Au8Sn3 (C2/m)

Au8Sn3 was derived from Ag8Sn3 (C2/m) by replacing Ag by Au.

Structure relaxed by PBEsol in our DFT code. Relaxed separately: the hybrid HSE06 (our DFT code), the machine-learned potential SevenNet-0 and r2SCAN (our DFT code).

Computing times, on virtual CPUs of a shared AMD EPYC server
Method | k-points | One run
PBEsol (our DFT code) | 8×8×3 | 89 s on 1 CPU
MS0 (VASP) | 8×8×3 | not given
r2SCAN (our DFT code) | 8×8×3 | 77 s on 1 CPU
HSE06 (our DFT code) | 8×8×3 | 83 s on 8 CPUs
SevenNet-0 | n/a | under 1 s on 1 CPU
One run is the wall time to compute the 11-atom cell from scratch, at fixed geometry with those k-points, plus any analysis of its bands, orbitals and charges, which differs between methods.

The cell's proportions changed by 33% as it relaxed. PBEsol: This metal's shear constants change too much with the k-mesh or smearing to give. HSE06 tends to make a metal's bands too wide and its moments too large, so a GGA is often nearer to measurement. The density of states is a broadened average over interpolated bands, and can be 20% or more from the value at the Fermi level itself.

data_Au8Sn3
_symmetry_space_group_name_H-M 'C2/m'
_symmetry_Int_Tables_number 12
_cell_length_a 9.159
_cell_length_b 3.726
_cell_length_c 12.304
_cell_angle_alpha 90
_cell_angle_beta 95.02
_cell_angle_gamma 90
loop_
_atom_site_label
_atom_site_fract_x
_atom_site_fract_y
_atom_site_fract_z
Au1 0.1767 0 0.2691
Au2 0.7283 0 0.0929
Au3 0.3638 0 0.5457
Au4 0.4524 0 0.1795
Sn1 0 0 0
Sn2 0.0968 0 0.6406

Formation energy (eV/atom): PBEsol gives −0.071, HSE06 gives −0.030, SevenNet-0 gives −0.076, r2SCAN gives −0.014
Volume per atom (Å³): PBEsol gives 19.01, HSE06 gives 19.54, SevenNet-0 gives 20.54, r2SCAN gives 19.74
Bulk modulus (GPa): PBEsol gives 113
Density of states within 0.4 eV of E_F (states/eV per atom): PBEsol gives 0.33, HSE06 gives 0.27, r2SCAN gives 0.31
Highest phonon at Γ (cm⁻¹): PBEsol gives 154, SevenNet-0 gives 126, r2SCAN gives 156

It has no band gap in PBEsol. It has none in HSE06 either.

At 0 K, SevenNet-0 finds almost no stiffness against one strain.